Relaxed structures: Be2C

In Be2C, every Be atom was replaced by Mg, Zn or Cd. Each began in the structure of Be2C, and the atoms and the lattice relaxed within its symmetry.

Be2C (Fm-3m), relaxed in LDA (VASP):
{"group": "Fm-3m", "cell": {"a": 4.279}, "sites": [["Be", "8c", 0.25, 0.25, 0.25], ["C", "4a", 0, 0, 0]]}

Zn2C (Fm-3m), unstable to distortion according to a learned potential, relaxed in PBEsol (Quantum ESPRESSO):
{"group": "Fm-3m", "cell": {"a": 5.128}, "sites": [["C", "4a", 0, 0, 0], ["Zn", "8c", 0.25, 0.25, 0.25]]}

Zn2C (Fm-3m), unstable to distortion according to a learned potential, relaxed in LDA (VASP):
{"group": "Fm-3m", "cell": {"a": 5.083}, "sites": [["C", "4a", 0, 0, 0], ["Zn", "8c", 0.25, 0.25, 0.25]]}

Cd2C (Fm-3m), unstable to distortion according to a learned potential, relaxed in PBEsol (Quantum ESPRESSO):
{"group": "Fm-3m", "cell": {"a": 5.791}, "sites": [["C", "4a", 0, 0, 0], ["Cd", "8c", 0.25, 0.25, 0.25]]}

Cd2C (Fm-3m), unstable to distortion according to a learned potential, relaxed in LDA (VASP):
{"group": "Fm-3m", "cell": {"a": 5.731}, "sites": [["C", "4a", 0, 0, 0], ["Cd", "8c", 0.25, 0.25, 0.25]]}

Cd2C (Fm-3m), unstable to distortion according to a learned potential, relaxed in r2SCAN (VASP):
{"group": "Fm-3m", "cell": {"a": 5.845}, "sites": [["C", "4a", 0, 0, 0], ["Cd", "8c", 0.25, 0.25, 0.25]]}
